Relaxed structures: CaMg2Sb2

Biaxial strain was applied to CaMg2Sb2 in the (0001) plane. Positive strain is tensile. The atoms and the rest of the lattice relaxed, so that the only stress is the imposed one.

CaMg2Sb2 (P-3m1), +1% biaxial strain in the (0001) plane, relaxed in LDA (GPAW):
{"group": "P-3m1", "cell": {"a": 4.624, "c": 7.302}, "sites": [["Ca", "1a", 0, 0, 0], ["Mg", "2d", "1/3", "2/3", 0.634], ["Sb", "2d", "1/3", "2/3", 0.2409]]}

CaMg2Sb2 (P-3m1), +2% biaxial strain in the (0001) plane, relaxed in LDA (GPAW):
{"group": "P-3m1", "cell": {"a": 4.67, "c": 7.253}, "sites": [["Ca", "1a", 0, 0, 0], ["Mg", "2d", "1/3", "2/3", 0.6358], ["Sb", "2d", "1/3", "2/3", 0.2406]]}

CaMg2Sb2 (P-3m1), +3% biaxial strain in the (0001) plane, other dimensions held, relaxed in LDA (GPAW):
{"group": "P-3m1", "cell": {"a": 4.716, "c": 7.352}, "sites": [["Ca", "1a", 0, 0, 0], ["Mg", "2d", "1/3", "2/3", 0.6353], ["Sb", "2d", "1/3", "2/3", 0.2424]]}
